Relaxed structures: Ti2SiGe

Films of Ti2SiGe with (100) faces were cut to different thicknesses. Each has the bulk's composition, and bare surfaces. Indices refer to the conventional cell of the ordered crystal (C2/m). The in-plane lattice was held at the bulk's, and all atoms relaxed.

The (100) surface of Ti2SiGe (C2/m), 4.4 Å film, relaxed in PBE (Quantum ESPRESSO):
8
Lattice="7.5855 0 0 0 3.6818 0 0 0 15.2551" pbc="T T F"
Ge 2.225 0 6.505
Ti 0.305 1.841 6.579
Ti 4.145 1.841 6.579
Si 6.018 0 6.696
Si 6.018 1.841 8.559
Ti 0.305 0 8.676
Ti 4.145 0 8.676
Ge 2.225 1.841 8.75

The (100) surface of Ti2SiGe (C2/m), 6.6 Å film, relaxed in PBE (Quantum ESPRESSO):
12
Lattice="7.5855 0 0 0 3.6818 0 0 0 17.4684" pbc="T T F"
Ge 2.328 0 6.441
Ti 0.386 1.841 6.615
Ti 4.27 1.841 6.615
Si 6.121 0 6.757
Ti 0.439 0 8.734
Ti 4.217 0 8.734
Ge 2.328 1.841 8.734
Si 6.121 1.841 8.734
Si 6.121 0 10.712
Ti 0.386 1.841 10.853
Ti 4.27 1.841 10.853
Ge 2.328 0 11.028

The (100) surface of Ti2SiGe (C2/m), 8.9 Å film, relaxed in PBE (Quantum ESPRESSO):
16
Lattice="7.5855 0 0 0 3.6818 0 0 0 19.6817" pbc="T T F"
Ge 2.434 0 6.423
Ti 0.49 1.841 6.534
Ti 4.379 1.841 6.534
Si 6.227 0 6.699
Ti 0.495 0 8.694
Ti 4.371 0 8.694
Ge 2.433 1.841 8.666
Si 6.226 1.841 8.684
Ge 2.428 0 11.016
Si 6.221 0 10.997
Ti 0.49 1.841 10.988
Ti 4.366 1.841 10.987
Si 6.22 1.841 12.982
Ti 0.483 0 13.148
Ti 4.371 0 13.147
Ge 2.427 1.841 13.258

The (100) surface of Ti2SiGe (C2/m), 11.1 Å film, relaxed in PBE (Quantum ESPRESSO):
20
Lattice="7.5855 0 0 0 3.6818 0 0 0 21.8949" pbc="T T F"
Ge 2.551 0 6.423
Ti 0.61 1.841 6.539
Ti 4.49 1.841 6.537
Si 6.342 0 6.714
Ti 0.621 0 8.68
Ti 4.472 0 8.679
Ge 2.547 1.841 8.685
Si 6.34 1.841 8.701
Ge 2.533 0 10.947
Si 6.326 0 10.947
Ti 0.551 1.841 10.949
Ti 4.516 1.841 10.946
Ti 0.595 0 13.216
Ti 4.445 0 13.215
Ge 2.52 1.841 13.21
Si 6.312 1.841 13.194
Si 6.31 0 15.181
Ti 0.577 1.841 15.358
Ti 4.457 1.841 15.356
Ge 2.516 0 15.472
